Relaxed structures: IrRh5Al8

Biaxial strain was applied to IrRh5Al8 in the (001) plane. Positive strain is tensile. Indices refer to the conventional cell of the ordered crystal (P2/m). The atoms and the rest of the lattice relaxed, so that the only stress is the imposed one.

IrRh5Al8 (P2/m), -1.5% biaxial strain in the (001) plane, relaxed in r2SCAN (VASP):
{"group": "P2/m", "cell": {"a": 7.042, "b": 4.129, "c": 7.325, "beta": 109.06}, "sites": [["Al", "2m", 0.1466, 0, 0.3814], ["Al", "2m", 0.387, 0, 0.1245], ["Al", "2n", 0.1473, 0.5, 0.882], ["Al", "2n", 0.3878, 0.5, 0.6268], ["Ir", "1f", 0, 0.5, 0.5], ["Rh", "1a", 0, 0, 0], ["Rh", "2m", 0.2424, 0, 0.7459], ["Rh", "2n", 0.2423, 0.5, 0.2451]]}

IrRh5Al8 (P2/m), -1.5% biaxial strain in the (001) plane, relaxed in PBEsol (GPAW):
{"group": "P2/m", "cell": {"a": 7.041, "b": 4.134, "c": 7.335, "beta": 109.09}, "sites": [["Al", "2m", 0.148, 0, 0.3819], ["Al", "2m", 0.3875, 0, 0.1248], ["Al", "2n", 0.1485, 0.5, 0.8824], ["Al", "2n", 0.3883, 0.5, 0.627], ["Ir", "1f", 0, 0.5, 0.5], ["Rh", "1a", 0, 0, 0], ["Rh", "2m", 0.2412, 0, 0.7452], ["Rh", "2n", 0.2413, 0.5, 0.2449]]}

IrRh5Al8 (P2/m), -0.75% biaxial strain in the (001) plane, relaxed in r2SCAN (VASP):
{"group": "P2/m", "cell": {"a": 7.096, "b": 4.161, "c": 7.293, "beta": 109.42}, "sites": [["Al", "2m", 0.1454, 0, 0.3812], ["Al", "2m", 0.3868, 0, 0.1261], ["Al", "2n", 0.1463, 0.5, 0.8819], ["Al", "2n", 0.3875, 0.5, 0.6283], ["Ir", "1f", 0, 0.5, 0.5], ["Rh", "1a", 0, 0, 0], ["Rh", "2m", 0.2426, 0, 0.7468], ["Rh", "2n", 0.2425, 0.5, 0.2462]]}

IrRh5Al8 (P2/m), -0.75% biaxial strain in the (001) plane, relaxed in PBEsol (GPAW):
{"group": "P2/m", "cell": {"a": 7.095, "b": 4.165, "c": 7.301, "beta": 109.44}, "sites": [["Al", "2m", 0.1467, 0, 0.3816], ["Al", "2m", 0.3874, 0, 0.1264], ["Al", "2n", 0.1475, 0.5, 0.8823], ["Al", "2n", 0.388, 0.5, 0.6284], ["Ir", "1f", 0, 0.5, 0.5], ["Rh", "1a", 0, 0, 0], ["Rh", "2m", 0.2414, 0, 0.7461], ["Rh", "2n", 0.2415, 0.5, 0.2459]]}

IrRh5Al8 (P2/m), +0.75% biaxial strain in the (001) plane, relaxed in r2SCAN (VASP):
{"group": "P2/m", "cell": {"a": 7.203, "b": 4.223, "c": 7.239, "beta": 110.23}, "sites": [["Al", "2m", 0.143, 0, 0.3813], ["Al", "2m", 0.3864, 0, 0.13], ["Al", "2n", 0.1445, 0.5, 0.8824], ["Al", "2n", 0.3869, 0.5, 0.632], ["Ir", "1f", 0, 0.5, 0.5], ["Rh", "1a", 0, 0, 0], ["Rh", "2m", 0.243, 0, 0.7491], ["Rh", "2n", 0.2428, 0.5, 0.2487]]}

IrRh5Al8 (P2/m), +0.75% biaxial strain in the (001) plane, relaxed in PBEsol (GPAW):
{"group": "P2/m", "cell": {"a": 7.202, "b": 4.228, "c": 7.244, "beta": 110.23}, "sites": [["Al", "2m", 0.1443, 0, 0.3816], ["Al", "2m", 0.387, 0, 0.1302], ["Al", "2n", 0.1456, 0.5, 0.8827], ["Al", "2n", 0.3875, 0.5, 0.6321], ["Ir", "1f", 0, 0.5, 0.5], ["Rh", "1a", 0, 0, 0], ["Rh", "2m", 0.2418, 0, 0.7485], ["Rh", "2n", 0.2419, 0.5, 0.2486]]}

IrRh5Al8 (P2/m), +1.5% biaxial strain in the (001) plane, relaxed in r2SCAN (VASP):
{"group": "P2/m", "cell": {"a": 7.217, "b": 4.255, "c": 7.257, "beta": 110.71}, "sites": [["Al", "2m", 0.1326, 0, 0.3861], ["Al", "2m", 0.3817, 0, 0.1418], ["Al", "2n", 0.1171, 0.5, 0.8565], ["Al", "2n", 0.3655, 0.5, 0.6134], ["Ir", "1e", 0.5, 0.5, 0], ["Rh", "1a", 0, 0, 0], ["Rh", "2m", 0.2493, 0, 0.7567], ["Rh", "2n", 0.2504, 0.5, 0.2431]]}

IrRh5Al8 (P2/m), +1.5% biaxial strain in the (001) plane, relaxed in PBEsol (GPAW):
{"group": "P2/m", "cell": {"a": 7.22, "b": 4.26, "c": 7.256, "beta": 110.67}, "sites": [["Al", "2m", 0.1326, 0, 0.3867], ["Al", "2m", 0.3819, 0, 0.143], ["Al", "2n", 0.1169, 0.5, 0.8554], ["Al", "2n", 0.3656, 0.5, 0.6128], ["Ir", "1e", 0.5, 0.5, 0], ["Rh", "1a", 0, 0, 0], ["Rh", "2m", 0.25, 0, 0.7579], ["Rh", "2n", 0.2502, 0.5, 0.2421]]}

IrRh5Al8 (P2/m), +1.5% biaxial strain in the (001) plane, other dimensions held, relaxed in r2SCAN (VASP):
{"group": "P2/m", "cell": {"a": 7.257, "b": 4.255, "c": 7.277, "beta": 110.08}, "sites": [["Al", "2m", 0.1411, 0, 0.3806], ["Al", "2m", 0.3858, 0, 0.1296], ["Al", "2n", 0.1427, 0.5, 0.8815], ["Al", "2n", 0.3862, 0.5, 0.6316], ["Ir", "1f", 0, 0.5, 0.5], ["Rh", "1a", 0, 0, 0], ["Rh", "2m", 0.2429, 0, 0.7488], ["Rh", "2n", 0.2429, 0.5, 0.2485]]}

IrRh5Al8 (P2/m), +1.5% biaxial strain in the (001) plane, other dimensions held, relaxed in PBEsol (GPAW):
{"group": "P2/m", "cell": {"a": 7.256, "b": 4.26, "c": 7.284, "beta": 110.1}, "sites": [["Al", "2m", 0.1423, 0, 0.3809], ["Al", "2m", 0.3864, 0, 0.1299], ["Al", "2n", 0.1438, 0.5, 0.8818], ["Al", "2n", 0.3868, 0.5, 0.6318], ["Ir", "1f", 0, 0.5, 0.5], ["Rh", "1a", 0, 0, 0], ["Rh", "2m", 0.2418, 0, 0.7483], ["Rh", "2n", 0.2419, 0.5, 0.2484]]}
